ZrSiGeC (R3m)

This crystal was derived from SnSiGe2 (R3m; itself made from SiGe by substitution) by replacing 50% of the Ge by C in an ordered pattern, then replacing Sn by Zr.

Method
PBE: plane-wave DFT (Quantum ESPRESSO), gave the structure
PET-OMAD-S: machine-learned potential, relaxed for itself
LAK: meta-GGA DFT (VASP), at the PBE geometry

Computing times, on virtual CPUs of a shared server
Method | k-points | One run
PBE (Quantum ESPRESSO) | 11×11×11 | 3.2 min on 8 CPUs
LAK (VASP) | 11×11×11 | not given
PET-OMAD-S | n/a | under 1 s on 1 CPU
One run is the wall time to compute the 4-atom cell from scratch, at fixed geometry with those k-points, plus any analysis of its bands, orbitals and charges, which differs between methods.

The density of states is a broadened average over interpolated bands, and can be 20% or more from the value at the Fermi level itself. The formation energy's elemental references include diamond-cubic C. The Fermi velocity is from interpolated bands, which at times puts it 10 to 20% too low.

Structure
The crystal is trigonal (R3m). Its primitive cell in POSCAR format:
ZrSiGeC
1.0
1.8653 -1.0769 -6.2615
-1.8653 -1.0769 -6.2615
0 2.1539 -6.2615
Si C Ge Zr
1 1 1 1
Direct
0.0198 0.0198 0.0198
0.1206 0.1206 0.1206
0.6288 0.6288 0.6288
0.4808 0.4808 0.4808

Properties
Property | Method and value
Formation energy (eV/atom) | PBE gives −0.018, PET-OMAD-S gives −0.014
Volume per atom (Å³) | PBE gives 18.87, PET-OMAD-S gives 18.33
Bulk modulus (GPa) | PET-OMAD-S gives 110
Density of states at E_F (states/eV per atom) | PBE gives 0.30, LAK gives 0.26
Mean Fermi velocity (10⁵ m/s) | PBE gives 4.9, LAK gives 4.0

It has no band gap in PBE.

Stability
At 0 K, PET-OMAD-S finds no imaginary vibration in a supercell of 32 atoms.